Relaxed structures: NiSi

One point defect at a time was put into NiSi: Si vacancy; Ni-on-Si antisite. The perfect cell has 32 atoms. Its lattice was held, and the atoms relaxed.

A neutral Ni-on-Si antisite in NiSi (P213), 32-atom cell, relaxed in PBE (VASP):
{"group": "R3", "cell": {"a": 12.78, "c": 7.826}, "sites": [["Ni", "3a", 0, 0, 0.1051], ["Ni", "3a", 0, 0, 0.4223], ["Ni", "9b", 0.0374, 0.6969, 0.208], ["Ni", "9b", 0.0536, 0.2137, 0.2073], ["Ni", "9b", 0.139, 0.017, 0.8532], ["Ni", "9b", 0.1521, 0.4526, 0.1955], ["Ni", "9b", 0.1666, 0.8332, 0.7314], ["Si", "9b", 0.0182, 0.8787, 0.6336], ["Si", "9b", 0.0216, 0.3859, 0.634], ["Si", "9b", 0.0305, 0.8261, 0.9774], ["Si", "9b", 0.1625, 0.8273, 0.4287], ["Si", "9b", 0.1845, 0.1358, 0.2884]]}
